Sr2CuN2O8 (C2/m)

Sr2CuN2O8 was modelled from Sr2CuP2O8 (C2/m) by replacing P by N.

How was it computed?
Structure relaxed by r2SCAN in the program VASP. Also run on that structure: the hybrid HSE06 (Quantum ESPRESSO). Relaxed separately: PBEsol (VASP).

Computing times, on virtual CPUs of a shared Intel Xeon server
Method | k-points | One run
r2SCAN (VASP) | 6×6×4 | not given
PBEsol (VASP) | 6×6×4 | not given
rSCAN (VASP) | 6×6×4 | not given
HLE17 (VASP) | 6×6×4 | not given
HSE06 (Quantum ESPRESSO) | 3×3×2 | 30 min on 16 CPUs
PBEsol0 (VASP) | 3×3×2 | not given
PBEsol+DMFT (w2dynamics) | 8×8×6 | not given
One run is the wall time to compute the 13-atom cell from scratch, at fixed geometry with those k-points, plus any analysis of its bands, orbitals and charges, which differs between methods. DMFT's k-points and times are for primitive cells, which can have fewer atoms, and one run covers its bands and all the iterations of its loop.

The HSE06 k-mesh misses a band edge, which was reached by a step of 0.17 eV along the r2SCAN bands. Optical values are for the mean permittivity over polarisations, from direct transitions, broadened by 0.1 eV or more, and lack excitons, local fields and phonons. They have a k-mesh of their own, which can leave them a few per cent off. For HSE06 they come from the transitions of r2SCAN, all moved by the difference between the direct gaps, which can jump by a few tenths of an eV where that gap changes its k-point or its bands. The onset of absorption is not the band gap. In tests on known crystals, it was typically 23% too low in PBEsol and 8% too low in r2SCAN, but 9% too high with the hybrid HSE06. Where d or f shells are partly filled, semilocal DFT can put their empty levels several eV too low, or make an insulator a metal, and the spectrum is then far off. The spins were started parallel, and another order may lie lower.

Where are the atoms?
The crystal is monoclinic, C2/m (No. 12), with a = 11.392 Å, b = 4.832 Å, c = 6.285 Å, β = 103.4°. Its sites are O 4i (0.2484, 0, 0.657), 4i (0.5529, 0, 0.321), 8j (0.1317, 0.263, 0.070); N 4i (0.6374, 0, 0.208); Cu 2a (0, 0, 0); Sr 4i (0.3235, 0, 0.281).

What does the calculation predict?
Property | r2SCAN | HSE06 | PBEsol
Band gap (eV) | 1.04 | 2.73 | 0.25
Formation energy (eV/atom) | −1.257 | n/a | −1.249
Spin moment per atom (μB) | 0.08 | 0.08 | 0.08
Volume per atom (Å³) | 12.94 | n/a | 12.79
Onset of strong absorption (10 per μm), in eV | n/a | 3.91 | n/a

In r2SCAN the valence edge is mainly O p and Cu d; the conduction edge is mainly Cu d and O p. In ABINIT, PBEsol converged to another spin state. The hybrid PBEsol0 in the program VASP disagrees on the band gap, giving 3.91 eV. Dynamical mean-field theory (PBEsol+DMFT in w2dynamics; U = 9.4 eV and J = 0.98 eV on Cu d; a static U of 6 eV on N p and 8 eV on O p) describes the paramagnet at 600 K. Such results depend on U and J, and a gap is typically 0.6 eV off. The paramagnet is an insulator, whose states are 40% Cu d just below the gap and 82% just above. It has a gap of about 3.2 eV and unscreened d moments of up to 0.8 μB.

What is known of its stability?
At 0 K, the machine-learned potential MACE-MPA-0 finds no imaginary vibration at the zone centre.